Relaxed structures: SnGe

One point defect at a time was put into SnGe: Ge vacancy; Sn-on-Ge antisite. The perfect cell has 36 atoms. Its lattice was held, and the atoms relaxed.

A neutral Ge vacancy in SnGe (P63mc), 36-atom cell, relaxed in PBEsol (GPAW):
{"group": "R3m", "cell": {"a": 12.919, "c": 21.253}, "sites": [["Ge", "3a", 0, 0, 0.347], ["Ge", "3a", 0, 0, 0.6809], ["Ge", "9b", 0.2155, 0.1077, 0.8521], ["Ge", "9b", 0.22, 0.11, 0.175], ["Ge", "9b", 0.2216, 0.1108, 0.5132], ["Ge", "18c", 0.0056, 0.3365, 0.6813], ["Sn", "3a", 0, 0, 0.2222], ["Sn", "3a", 0, 0, 0.556], ["Sn", "3a", 0, 0, 0.9114], ["Sn", "9b", 0.1896, 0.0948, 0.0474], ["Sn", "9b", 0.22, 0.11, 0.7257], ["Sn", "9b", 0.2217, 0.4434, 0.0547], ["Sn", "18c", 0.0021, 0.3354, 0.8887]]}

A neutral Sn-on-Ge antisite in SnGe (P63mc), 36-atom cell, relaxed in PBEsol (GPAW):
{"group": "R3m", "cell": {"a": 12.919, "c": 21.253}, "sites": [["Ge", "3a", 0, 0, 0.3473], ["Ge", "3a", 0, 0, 0.6806], ["Ge", "9b", 0.2215, 0.4429, 0.8492], ["Ge", "9b", 0.2215, 0.443, 0.5121], ["Ge", "9b", 0.2221, 0.4442, 0.1808], ["Ge", "18c", 0.0001, 0.3342, 0.014], ["Sn", "3a", 0, 0, 0.0137], ["Sn", "3a", 0, 0, 0.2222], ["Sn", "3a", 0, 0, 0.5557], ["Sn", "3a", 0, 0, 0.883], ["Sn", "9b", 0.2174, 0.4349, 0.7252], ["Sn", "9b", 0.2217, 0.4434, 0.3878], ["Sn", "9b", 0.2222, 0.4443, 0.0559], ["Sn", "18c", 0.0011, 0.3335, 0.5562]]}

A neutral Sn-on-Ge antisite in SnGe (P63mc), 36-atom cell, relaxed in PBE (VASP):
{"group": "R3m", "cell": {"a": 13.162, "c": 21.646}, "sites": [["Ge", "3a", 0, 0, 0.3473], ["Ge", "3a", 0, 0, 0.6806], ["Ge", "9b", 0.2214, 0.4428, 0.8491], ["Ge", "9b", 0.2215, 0.443, 0.5122], ["Ge", "9b", 0.2221, 0.4442, 0.1809], ["Ge", "18c", 0.001, 0.3334, 0.3474], ["Sn", "3a", 0, 0, 0.0138], ["Sn", "3a", 0, 0, 0.2222], ["Sn", "3a", 0, 0, 0.5556], ["Sn", "3a", 0, 0, 0.8831], ["Sn", "9b", 0.2175, 0.435, 0.725], ["Sn", "9b", 0.2217, 0.4434, 0.3879], ["Sn", "9b", 0.2222, 0.4443, 0.0558], ["Sn", "18c", 0.0011, 0.3334, 0.5561]]}
